Relaxed structures: MgZn2O3

One point defect at a time was put into MgZn2O3: Mg vacancy (site 1 of 2); O interstitial. The perfect cell has 36 atoms. Its lattice was held, and the atoms relaxed.

MgZn2O3 (Cm), relaxed in r2SCAN (VASP):
{"group": "Cm", "cell": {"a": 11.767, "b": 3.259, "c": 7.647, "beta": 104.27}, "sites": [["Mg", "2a", 0.2225, 0, 0.4482], ["Mg", "2a", 0.2761, 0, 0.0555], ["O", "2a", 0.0168, 0, 0.6496], ["O", "2a", 0.0733, 0, 0.2624], ["O", "2a", 0.1841, 0.5, 0.9851], ["O", "2a", 0.2386, 0.5, 0.5935], ["O", "2a", 0.3472, 0, 0.3164], ["O", "2a", 0.4033, 0, 0.9292], ["Zn", "2a", 0.0548, 0.5, 0.1106], ["Zn", "2a", 0.1117, 0.5, 0.7238], ["Zn", "2a", 0.3891, 0.5, 0.7784], ["Zn", "2a", 0.4432, 0.5, 0.3868]]}

A neutral Mg vacancy (site 1 of 2) in MgZn2O3 (Cm), 36-atom cell, spin-polarized, relaxed in r2SCAN (VASP):
35
Lattice="1.9094 0 -7.405 -5.8834 4.8886 -0.0198 5.8834 4.8886 0.0198" pbc="T T T"
Mg 5.023 3.259 -6.975
Mg -0.835 4.895 -7.003
Mg 5.048 6.512 -6.983
Zn 2.344 1.62 -6.587
Zn 2.344 4.898 -6.587
Zn 2.334 8.148 -6.576
O 2.112 3.259 -5.622
O -3.604 4.9 -5.488
O 2.279 6.507 -5.468
O -0.276 8.148 -5.154
O -0.48 1.63 -5.067
O -0.48 4.888 -5.067
Zn 0.524 3.259 -4.521
Zn 6.383 4.891 -4.504
Zn 0.5 6.516 -4.523
Mg -2.2 4.899 -4.121
Mg 3.683 6.507 -4.101
O -2.305 3.259 -3.038
O 3.573 5.037 -2.862
O -2.31 6.369 -2.882
O 0.823 3.259 -2.574
O -5.012 4.898 -2.599
O 0.871 6.509 -2.579
Zn 1.849 1.666 -2.061
Zn 1.849 4.852 -2.061
Zn 1.85 8.148 -2.049
Zn -0.871 6.545 -1.652
Zn -0.927 3.259 -1.64
Zn 5.013 4.862 -1.632
O -1.001 1.617 -0.538
O -1.001 4.901 -0.538
O -1.002 8.148 -0.522
O -3.689 3.259 -0.123
O 2.176 4.889 -0.107
O -3.707 6.518 -0.127

A neutral Mg vacancy (site 1 of 2) in MgZn2O3 (Cm), 36-atom cell, spin-polarized, relaxed in PBEsol (VASP):
35
Lattice="1.9186 0 -7.4081 -5.8861 4.891 -0.0132 5.8861 4.891 0.0132" pbc="T T T"
Mg 5.037 3.261 -6.982
Mg -0.825 4.896 -7.004
Mg 5.061 6.516 -6.99
Zn 2.352 1.625 -6.592
Zn 2.352 4.897 -6.592
Zn 2.338 8.152 -6.578
O 2.116 3.261 -5.629
O -3.598 4.904 -5.49
O 2.288 6.508 -5.477
O -0.257 8.152 -5.156
O -0.468 1.629 -5.058
O -0.468 4.892 -5.058
Zn 0.54 3.261 -4.527
Zn 6.396 4.888 -4.518
Zn 0.509 6.524 -4.531
Mg -2.195 4.91 -4.107
Mg 3.691 6.502 -4.093
O -2.308 3.261 -3.025
O 3.567 5.03 -2.857
O -2.319 6.382 -2.871
O 0.823 3.261 -2.576
O -5.014 4.9 -2.596
O 0.872 6.513 -2.583
Zn 1.851 1.666 -2.061
Zn 1.851 4.855 -2.061
Zn 1.851 8.152 -2.051
Zn -0.874 6.548 -1.659
Zn -0.925 3.261 -1.637
Zn 5.012 4.864 -1.646
O -0.995 1.617 -0.542
O -0.995 4.904 -0.542
O -0.994 8.152 -0.53
O -3.7 3.261 -0.12
O 2.169 4.892 -0.108
O -3.717 6.52 -0.122

A neutral O interstitial in MgZn2O3 (Cm), 36-atom cell, relaxed in r2SCAN (VASP):
37
Lattice="1.9094 0 -7.405 -5.8834 4.8886 -0.0198 5.8834 4.8886 0.0198" pbc="T T T"
Mg 4.996 3.262 -7.022
Mg -0.885 4.889 -7.017
Mg 4.996 6.515 -7.022
Zn 2.32 1.623 -6.59
Zn 2.252 4.889 -6.574
Zn 2.32 8.154 -6.59
O 2.229 3.237 -5.519
O -3.652 4.889 -5.499
O 2.229 6.541 -5.519
O -0.501 1.658 -5.147
O -0.534 4.889 -5.083
O -0.501 8.119 -5.147
Zn 0.481 3.262 -4.566
Zn 0.481 6.515 -4.566
Zn 6.314 4.889 -4.54
Mg 3.662 3.25 -4.165
Mg 3.662 6.527 -4.165
Mg -2.264 4.889 -4.109
O 2.817 4.889 -3.353
O -2.354 3.229 -3.073
O 4.317 4.889 -3.138
O -2.354 6.548 -3.073
O 0.713 3.216 -2.597
O -4.934 4.889 -2.643
O 0.713 6.561 -2.597
Zn 1.815 1.677 -2.087
Zn 1.815 8.1 -2.087
Zn 1.487 4.889 -1.923
Zn -1.01 3.228 -1.65
Zn -1.01 6.549 -1.65
Zn 5.24 4.889 -1.436
O -1.062 4.889 -0.562
O -1.049 1.631 -0.512
O -1.049 8.146 -0.512
O -3.728 3.26 -0.166
O -3.728 6.517 -0.166
O 2.118 4.889 -0.107

A neutral O interstitial in MgZn2O3 (Cm), 36-atom cell, relaxed in PBEsol (VASP):
37
Lattice="1.9186 0 -7.4081 -5.8861 4.891 -0.0132 5.8861 4.891 0.0132" pbc="T T T"
Mg 5.005 3.262 -7.032
Mg -0.877 4.891 -7.021
Mg 5.005 6.52 -7.032
Zn 2.321 1.621 -6.595
Zn 2.264 4.891 -6.576
Zn 2.321 8.161 -6.595
O 2.232 3.238 -5.526
O -3.657 4.891 -5.496
O 2.232 6.544 -5.526
O -0.491 1.66 -5.145
O -0.529 4.891 -5.079
O -0.491 8.122 -5.145
Zn 0.487 3.266 -4.572
Zn 0.487 6.516 -4.572
Zn 6.32 4.891 -4.547
Mg 3.67 3.245 -4.167
Mg 3.67 6.536 -4.167
Mg -2.263 4.891 -4.1
O 2.827 4.891 -3.353
O -2.355 3.232 -3.058
O 4.327 4.891 -3.139
O -2.355 6.55 -3.058
O 0.721 3.22 -2.605
O -4.934 4.891 -2.64
O 0.721 6.562 -2.605
Zn 1.815 1.678 -2.085
Zn 1.815 8.104 -2.085
Zn 1.497 4.891 -1.926
Zn -0.997 3.231 -1.653
Zn -0.997 6.551 -1.653
Zn 5.251 4.891 -1.439
O -1.056 4.891 -0.565
O -1.047 1.634 -0.517
O -1.047 8.148 -0.517
O -3.742 3.263 -0.16
O -3.742 6.519 -0.16
O 2.113 4.891 -0.109
